Relaxed structures: IrCo2Ni3Al6

One point defect at a time was put into IrCo2Ni3Al6: Al vacancy (14-fold site); Al-on-Ni antisite (14-fold site). The perfect cell has 24 atoms. Its lattice was held, and the atoms relaxed.

IrCo2Ni3Al6 (I4/mmm), spin-polarized, relaxed in PBE (VASP):
{"group": "I4/mmm", "cell": {"a": 4.064, "c": 17.865}, "sites": [["Al", "4d", 0, 0.5, 0.25], ["Al", "8g", 0, 0.5, 0.088], ["Co", "4e", 0, 0, 0.1661], ["Ir", "2a", 0, 0, 0], ["Ni", "2b", 0, 0, 0.5], ["Ni", "4e", 0, 0, 0.3287]]}

A neutral Al vacancy (14-fold site) in IrCo2Ni3Al6 (I4/mmm), 24-atom cell, spin-polarized, relaxed in PBE (VASP):
23
Lattice="4.064 4.064 0 -4.064 4.064 0 2.032 -2.032 8.9323" pbc="T T T"
Al 0 2.032 1.487
Al -2.032 4.064 1.546
Al 2.032 4.064 1.553
Al 0 6.096 1.551
Co 0.003 0.007 2.98
Co -0.003 4.057 2.98
Ni -2.022 2.038 3.058
Ni 2.023 2.026 3.058
Al 2.032 0 4.519
Al 0 2.032 4.491
Al 4.064 2.032 4.484
Al 2.032 4.064 4.499
Ni 0.02 4.065 5.922
Ni 4.044 4.063 5.922
Co 2.033 2.05 5.968
Co 2.031 6.078 5.968
Al 2.032 0 7.378
Al 0 2.032 7.372
Al 4.064 2.032 7.371
Ir 2.033 2.054 8.921
Ni 0.042 4.064 8.871
Ni 4.022 4.064 8.871
Ir 2.031 6.074 8.921

A neutral Al-on-Ni antisite (14-fold site) in IrCo2Ni3Al6 (I4/mmm), 24-atom cell, spin-polarized, relaxed in PBE (VASP):
{"group": "Cmmm", "cell": {"a": 5.747, "b": 17.865, "c": 5.747}, "sites": [["Al", "2d", 0, 0, 0.5], ["Al", "8m", 0.25, 0.25, 0.2551], ["Al", "16r", 0.2407, 0.4085, 0.2404], ["Co", "4i", 0, 0.1677, 0], ["Co", "4j", 0, 0.3326, 0.5], ["Ir", "2a", 0, 0, 0], ["Ir", "2c", 0, 0.5, 0.5], ["Ni", "2b", 0, 0.5, 0], ["Ni", "4i", 0, 0.3238, 0], ["Ni", "4j", 0, 0.167, 0.5]]}
